Relaxed structures: AlAsSiS

In AlAsSiS, a fraction x of the S atoms was replaced by Se. Every composition used one cell of 12 atoms with 3 of these sites, and the atoms and the lattice relaxed.

AlAsSiS (P3m1), relaxed in SCAN+rVV10 (VASP):
{"group": "P3m1", "cell": {"a": 3.636, "c": 7.906}, "sites": [["Al", "1a", 0, 0, 0.0157], ["As", "1c", "2/3", "1/3", 0.5701], ["S", "1b", "1/3", "2/3", 0.139], ["Si", "1a", 0, 0, 0.7089]]}

AlAsSiS (P3m1), relaxed in rev-vdW-DF2 (CP2K):
{"group": "P3m1", "cell": {"a": 3.669, "c": 7.784}, "sites": [["Al", "1a", 0, 0, 0.0191], ["As", "1b", "1/3", "2/3", 0.5611], ["S", "1c", "2/3", "1/3", 0.1467], ["Si", "1a", 0, 0, 0.7069]]}

Al3As3Si3SeS2 (P31m), relaxed in rVV10 (our DFT code):
{"group": "P31m", "cell": {"a": 6.455, "c": 7.867}, "sites": [["Al", "3c", 0, 0.3392, 0.9839], ["As", "3c", 0, 0.6661, 0.4356], ["S", "2b", "1/3", "2/3", 0.8606], ["Se", "1a", 0, 0, 0.8359], ["Si", "3c", 0, 0.3329, 0.2944]]}

Al3As3Si3SeS2 (P31m), relaxed in r2SCAN+D3(BJ) (our DFT code):
{"group": "P31m", "cell": {"a": 6.339, "c": 7.922}, "sites": [["Al", "3c", 0, 0.3388, 0.9867], ["As", "3c", 0, 0.6663, 0.4299], ["S", "2b", "1/3", "2/3", 0.8645], ["Se", "1a", 0, 0, 0.8425], ["Si", "3c", 0, 0.333, 0.2926]]}

Al3As3Si3SeS2 (P31m), relaxed in PBEsol+D3(BJ) (GPAW):
{"group": "P31m", "cell": {"a": 6.287, "c": 7.564}, "sites": [["Al", "3c", 0, 0.3384, 0.9803], ["As", "3c", 0, 0.6656, 0.4466], ["S", "2b", "1/3", "2/3", 0.848], ["Se", "1a", 0, 0, 0.824], ["Si", "3c", 0, 0.3325, 0.2995]]}

Al3As3Si3SeS2 (P31m), relaxed in r2SCAN+rVV10 (VASP):
{"group": "P31m", "cell": {"a": 6.347, "c": 7.936}, "sites": [["Al", "3c", 0, 0.3391, 0.9865], ["As", "3c", 0, 0.6663, 0.4302], ["S", "2b", "1/3", "2/3", 0.8645], ["Se", "1a", 0, 0, 0.8427], ["Si", "3c", 0, 0.3331, 0.2924]]}

Al3As3Si3SeS2 (P31m), relaxed in SCAN+rVV10 (VASP):
{"group": "P31m", "cell": {"a": 6.341, "c": 7.927}, "sites": [["Al", "3c", 0, 0.3393, 0.9868], ["As", "3c", 0, 0.6664, 0.43], ["S", "2b", "1/3", "2/3", 0.864], ["Se", "1a", 0, 0, 0.8428], ["Si", "3c", 0, 0.3332, 0.2926]]}

Al3As3Si3SeS2 (P31m), relaxed in rev-vdW-DF2 (CP2K):
{"group": "P31m", "cell": {"a": 6.405, "c": 7.855}, "sites": [["Al", "3c", 0, 0.3391, 0.9843], ["As", "3c", 0, 0.666, 0.4371], ["S", "2b", "1/3", "2/3", 0.8591], ["Se", "1a", 0, 0, 0.8351], ["Si", "3c", 0, 0.3327, 0.2937]]}

Al3As3Si3Se2S (P31m), relaxed in rVV10 (our DFT code):
{"group": "P31m", "cell": {"a": 6.505, "c": 7.91}, "sites": [["Al", "3c", 0, 0.3274, 0.9868], ["As", "3c", 0, 0.6672, 0.4349], ["S", "1a", 0, 0, 0.8654], ["Se", "2b", "1/3", "2/3", 0.8409], ["Si", "3c", 0, 0.3337, 0.2955]]}

Al3As3Si3Se2S (P31m), relaxed in r2SCAN+D3(BJ) (our DFT code):
{"group": "P31m", "cell": {"a": 6.383, "c": 7.971}, "sites": [["Al", "3c", 0, 0.3278, 0.9895], ["As", "3c", 0, 0.667, 0.4288], ["S", "1a", 0, 0, 0.869], ["Se", "2b", "1/3", "2/3", 0.8471], ["Si", "3c", 0, 0.3336, 0.2935]]}

Al3As3Si3Se2S (P31m), relaxed in rev-vdW-DF2 (CP2K):
{"group": "P31m", "cell": {"a": 6.456, "c": 7.906}, "sites": [["Al", "3c", 0, 0.3275, 0.9873], ["As", "3c", 0, 0.6673, 0.4361], ["S", "1a", 0, 0, 0.8641], ["Se", "2b", "1/3", "2/3", 0.8403], ["Si", "3c", 0, 0.3339, 0.2948]]}

AlAsSiSe (P3m1), relaxed in HSE06+D3 (VASP):
{"group": "P3m1", "cell": {"a": 3.705, "c": 8.153}, "sites": [["Al", "1a", 0, 0, 0.9948], ["As", "1b", "1/3", "2/3", 0.4234], ["Se", "1c", "2/3", "1/3", 0.856], ["Si", "1a", 0, 0, 0.2922]]}

AlAsSiSe (P3m1), relaxed in rVV10 (our DFT code):
{"group": "P3m1", "cell": {"a": 3.786, "c": 7.936}, "sites": [["Al", "1a", 0, 0, 0.0107], ["As", "1b", "1/3", "2/3", 0.5652], ["Se", "1c", "2/3", "1/3", 0.1549], ["Si", "1a", 0, 0, 0.703]]}

AlAsSiSe (P3m1), relaxed in r2SCAN+rVV10 (VASP):
{"group": "P3m1", "cell": {"a": 3.718, "c": 8.02}, "sites": [["Al", "1a", 0, 0, 0.992], ["As", "1c", "2/3", "1/3", 0.4286], ["Se", "1b", "1/3", "2/3", 0.8512], ["Si", "1a", 0, 0, 0.2945]]}

AlAsSiSe (P3m1), relaxed in SCAN+rVV10 (VASP):
{"group": "P3m1", "cell": {"a": 3.714, "c": 8.024}, "sites": [["Al", "1a", 0, 0, 0.9922], ["As", "1b", "1/3", "2/3", 0.4282], ["Se", "1c", "2/3", "1/3", 0.8517], ["Si", "1a", 0, 0, 0.2943]]}

AlAsSiSe (P3m1), relaxed in rev-vdW-DF2 (CP2K):
{"group": "P3m1", "cell": {"a": 3.758, "c": 7.937}, "sites": [["Al", "1a", 0, 0, 0.0102], ["As", "1c", "2/3", "1/3", 0.5643], ["Se", "1b", "1/3", "2/3", 0.1554], ["Si", "1a", 0, 0, 0.7038]]}
